Computed properties of Au5Li4 (I4/mmm)

This crystal was built from Au5Ag4 (I4/mmm) by replacing Ag by Li.

Structure relaxed by r2SCAN in the program VASP. Relaxed separately: PBEsol (VASP) and the machine-learned potential PET-MAD-S 1.6.

Computing times, on virtual CPUs of a shared Intel Xeon server
Method | k-points | One run
r2SCAN (VASP) | 8×8×8 | 5.1 min on 2 CPUs
PBEsol (VASP) | 8×8×8 | 2.9 min on 1 CPU
OFR2 (VASP) | 8×8×8 | 6.8 min on 2 CPUs
PET-MAD-S 1.6 | n/a | under 1 s on 1 CPU
One run is the wall time to compute the 9-atom cell from scratch, at fixed geometry with those k-points, plus any analysis of its bands, orbitals and charges, which differs between methods.

The density of states is a broadened average over interpolated bands, and can be 20% or more from the value at the Fermi level itself.

The crystal is tetragonal (I4/mmm). Its primitive cell in extended XYZ format, in Å:
9
Lattice="-4.2423 4.2423 2.0327 4.2423 -4.2423 2.0327 4.2423 4.2423 -2.0327" pbc="T T T"
Li 2.602 0 0
Li 5.882 0 0
Li 0 2.602 0
Li 0 5.882 0
Au 0 0 0
Au 2.786 2.786 0
Au 1.456 1.456 2.033
Au 1.456 -1.456 2.033
Au -1.456 1.456 2.033

Formation energy (eV/atom): r2SCAN gives −0.442, PBEsol gives −0.413, PET-MAD-S 1.6 gives −0.429
Volume per atom (Å³): r2SCAN gives 16.26, PBEsol gives 15.82, PET-MAD-S 1.6 gives 16.47
Bulk modulus (GPa): PET-MAD-S 1.6 gives 66
Density of states at E_F (states/eV per atom): r2SCAN gives 0.33, PBEsol gives 0.33

It has no band gap in r2SCAN, and the states at the Fermi level are mainly Au d, Au p and Au s.

At 0 K, PET-MAD-S 1.6 finds no imaginary vibration in a supercell of 72 atoms.